Relaxed structures: MgZnSSe

Films of MgZnSSe with (11-20) faces were cut to different thicknesses. Each has the bulk's composition, and bare surfaces. Indices refer to the conventional cell of the ordered crystal (P3m1). The in-plane lattice was held at the bulk's, and all atoms relaxed.

The (11-20) surface of MgZnSSe (P3m1), 6.0 Å film, relaxed in PBE:
12
Lattice="6.6421 0 0 0 6.9855 0 0 0 17.0331" pbc="T T F"
Se 0.944 5.653 6.25
S 4.13 1.226 6.515
Mg 6.486 0.866 6.735
Zn 3.159 6.194 6.967
Se 0.971 2.298 8.517
Zn 3.525 2.324 8.517
Mg 0.079 4.712 8.517
S 4.179 4.701 8.517
Zn 3.159 6.194 10.066
Mg 6.486 0.866 10.298
S 4.13 1.226 10.518
Se 0.944 5.653 10.783

The (11-20) surface of MgZnSSe (P3m1), 10.1 Å film, relaxed in PBE:
20
Lattice="6.6421 0 0 0 6.9855 0 0 0 21.0662" pbc="T T F"
Se 0.937 5.663 6.172
S 4.101 1.179 6.601
Mg 6.458 0.832 6.761
Zn 3.092 6.171 7.078
Se 0.95 2.333 8.442
Mg 0.007 4.701 8.368
Zn 3.461 2.337 8.527
S 4.147 4.677 8.567
S 4.146 1.192 10.533
Mg 6.631 1.215 10.533
Se 0.923 5.811 10.533
Zn 3.432 5.851 10.533
Zn 3.461 2.337 12.539
S 4.147 4.677 12.499
Se 0.95 2.333 12.624
Mg 0.007 4.701 12.698
Zn 3.092 6.171 13.988
Mg 6.458 0.832 14.306
S 4.101 1.179 14.465
Se 0.937 5.663 14.894
